Cubic ZrPdAuIn from first principles

The starting structure is a calculated one from the Alexandria database (agm001375026).

We optimised the atoms and lattice with plane-wave r2SCAN in VASP, keeping the symmetry. We then ran the hybrid HSE06 (VASP) on the result. For comparison we relaxed it with PBEsol (GPAW) and the machine-learned potential MACE-MPA-0.

Computing times, on virtual CPUs of a shared Intel Xeon server
Method | k-points | One run
r2SCAN (VASP) | 10×10×10 | not given
r2SCAN (GPAW) | 10×10×10 | 3.1 min on 4 CPUs
PBEsol (GPAW) | 10×10×10 | 89 s on 2 CPUs
SCAN (GPAW) | 10×10×10 | 6.5 min on 2 CPUs
r2SCAN-L (VASP) | 10×10×10 | not given
HSE06 (VASP) | 8×8×8 | not given
MACE-MPA-0 | n/a | under 1 s on 1 CPU
PBEsol+DMFT (w2dynamics) | 12×12×12 | not given
One run is the wall time to compute the 4-atom cell from scratch, at fixed geometry with those k-points, plus any analysis of its bands, orbitals and charges, which differs between methods. HSE06 (VASP) takes its exact exchange from every second k-point along each axis. DMFT's k-points and times are for primitive cells, which can have fewer atoms, and one run covers its bands and all the iterations of its loop.

The Fermi velocity is from interpolated bands, which at times puts it 10 to 20% too low. HSE06 tends to make a metal's bands too wide and its moments too large, so a GGA is often nearer to measurement. The density of states is a broadened average over interpolated bands, and can be 20% or more from the value at the Fermi level itself.

The crystal is cubic (F-43m). Its primitive cell in POSCAR format:
ZrPdAuIn
1.0
-4.7218 0 0
-2.3609 -4.0892 0
-2.3609 -1.3631 3.8553
Zr Pd In Au
1 1 1 1
Direct
0 0 0
0.75 0.75 0.75
0.5 0.5 0.5
0.25 0.25 0.25

Property | r2SCAN | HSE06 | PBEsol | MACE-MPA-0
Formation energy (eV/atom) | −0.651 | n/a | −0.641 | −0.584
Volume per atom (Å³) | 18.61 | n/a | 18.15 | 18.98
Bulk modulus (GPa) | n/a | n/a | 152 | 121
Density of states at E_F (states/eV per atom) | 0.42 | 0.32 | 0.43 | n/a
Shear modulus (GPa) | n/a | n/a | 29 | 35
Highest phonon at Γ (cm⁻¹) | n/a | n/a | 156 | 140
Mean Fermi velocity (10⁵ m/s) | 6.2 | 7.9 | 5.8 | n/a

It has no band gap in r2SCAN. It has none in HSE06 either. Dynamical mean-field theory (PBEsol+DMFT in w2dynamics; U = 5.1 eV and J = 0.7 eV on Pd d) describes the paramagnet at 600 K. Such results depend on U and J. The paramagnet is a Fermi liquid. It has a mass enhancement of 1.0 and no large unscreened d moment.

At 0 K, PBEsol finds no imaginary vibration at the zone centre, though MACE-MPA-0 finds it unstable, with imaginary vibration in a supercell of 32 atoms (down to 29i cm⁻¹).